Relaxed structures: LaRuSi2

Films of LaRuSi2 with (010) faces were cut to different thicknesses. Each has the bulk's composition, and bare surfaces. The in-plane lattice was held at the bulk's, and all atoms relaxed.

The (010) surface of LaRuSi2 (P21/m), 4.1 Å film, relaxed in r2SCAN:
8
Lattice="8.3883 0.0057 0 -1.0011 4.4308 0 0 0 15.0422" pbc="T T F"
Si 3.586 1.032 6.142
La 5.604 3.888 6.349
Si 0.336 2.537 6.843
Ru 2.605 3.137 6.912
Ru 4.782 1.299 8.131
Si 7.052 1.899 8.199
La 1.783 0.549 8.693
Si 3.801 3.405 8.9

The (010) surface of LaRuSi2 (P21/m), 4.1 Å film, relaxed in PBEsol:
8
Lattice="8.3095 0.0002 0 -0.9946 4.3988 0 0 0 15.0422" pbc="T T F"
Si 3.538 1.018 6.133
La 5.551 3.858 6.379
Si 0.327 2.52 6.821
Ru 2.591 3.115 6.91
Ru 4.724 1.284 8.132
Si 6.988 1.879 8.221
La 1.764 0.541 8.663
Si 3.777 3.381 8.909

The (010) surface of LaRuSi2 (P21/m), 6.1 Å film, relaxed in r2SCAN:
12
Lattice="8.3883 0.0057 0 -1.0011 4.4308 0 0 0 17.0845" pbc="T T F"
Si 3.917 0.751 6.514
Si 0.209 2.357 6.55
La 5.829 4.011 6.451
Ru 2.624 2.781 6.56
La 1.595 0.407 8.542
Ru 4.798 1.727 8.542
Si 7.215 2.049 8.542
Si 3.416 3.668 8.542
Si 0.209 2.357 10.535
Ru 2.624 2.781 10.524
Si 3.917 0.751 10.57
La 5.829 4.011 10.633

The (010) surface of LaRuSi2 (P21/m), 6.1 Å film, relaxed in PBEsol:
12
Lattice="8.3095 0.0002 0 -0.9946 4.3988 0 0 0 17.0845" pbc="T T F"
Si 3.873 0.741 6.498
La 5.764 3.975 6.504
Si 0.224 2.351 6.562
Ru 2.602 2.751 6.566
La 1.577 0.404 8.542
Ru 4.743 1.713 8.542
Si 7.142 2.017 8.542
Si 3.379 3.652 8.542
Si 0.224 2.351 10.523
Ru 2.602 2.751 10.519
Si 3.873 0.741 10.586
La 5.764 3.975 10.581

The (010) surface of LaRuSi2 (P21/m), 8.2 Å film, relaxed in r2SCAN:
16
Lattice="8.3883 0.0057 0 -1.0011 4.4308 0 0 0 19.1267" pbc="T T F"
La 5.785 4.011 6.432
Si 3.852 0.69 6.462
Si 0.169 2.335 6.554
Ru 2.545 2.726 6.567
Ru 4.736 1.677 8.452
Si 7.155 2.046 8.474
Si 3.373 3.635 8.541
La 1.582 0.419 8.556
Si 4.014 0.801 10.586
La 5.806 4.017 10.571
Si 0.232 2.39 10.653
Ru 2.651 2.76 10.674
Ru 4.842 1.711 12.56
Si 7.218 2.101 12.573
La 1.603 0.426 12.695
Si 3.535 3.747 12.664

The (010) surface of LaRuSi2 (P21/m), 8.2 Å film, relaxed in PBEsol:
16
Lattice="8.3095 0.0002 0 -0.9946 4.3988 0 0 0 19.1267" pbc="T T F"
Si 3.811 0.677 6.455
La 5.728 3.988 6.49
Si 0.176 2.33 6.573
Ru 2.528 2.695 6.579
Ru 4.689 1.665 8.455
Si 7.091 2.028 8.499
Si 3.34 3.615 8.547
La 1.566 0.422 8.566
Si 3.975 0.784 10.58
Si 0.224 2.371 10.628
La 5.748 3.977 10.561
Ru 2.625 2.734 10.672
Ru 4.786 1.704 12.548
La 1.587 0.411 12.637
Si 7.139 2.069 12.554
Si 3.503 3.722 12.671

The (010) surface of LaRuSi2 (P21/m), 10.2 Å film, relaxed in r2SCAN:
20
Lattice="8.3883 0.0057 0 -1.0011 4.4308 0 0 0 21.1689" pbc="T T F"
Si 3.894 0.716 6.449
La 5.826 4.025 6.427
Ru 2.59 2.749 6.538
Si 0.198 2.354 6.555
Ru 4.776 1.703 8.444
La 1.607 0.423 8.532
Si 7.188 2.058 8.492
Si 3.417 3.673 8.5
Si 4.021 0.815 10.584
Si 0.247 2.385 10.584
Ru 2.683 2.782 10.584
La 5.785 4.016 10.584
La 1.607 0.423 12.637
Ru 4.776 1.703 12.725
Si 7.188 2.058 12.677
Si 3.417 3.673 12.669
Si 0.198 2.354 14.614
Ru 2.59 2.749 14.631
Si 3.894 0.716 14.72
La 5.826 4.025 14.742

The (010) surface of LaRuSi2 (P21/m), 10.2 Å film, relaxed in PBEsol:
20
Lattice="8.3095 0.0002 0 -0.9946 4.3988 0 0 0 21.1689" pbc="T T F"
Si 3.848 0.705 6.451
La 5.768 3.997 6.491
Si 0.202 2.343 6.584
Ru 2.567 2.719 6.558
Ru 4.726 1.69 8.453
Si 7.12 2.035 8.522
Si 3.385 3.652 8.514
La 1.59 0.418 8.551
Si 3.986 0.801 10.584
Si 0.243 2.365 10.584
Ru 2.654 2.752 10.584
La 5.734 3.979 10.584
La 1.59 0.418 12.618
Si 7.12 2.035 12.647
Ru 4.726 1.69 12.716
Si 3.385 3.652 12.655
Si 0.202 2.343 14.585
Ru 2.567 2.719 14.611
Si 3.848 0.705 14.718
La 5.768 3.997 14.678
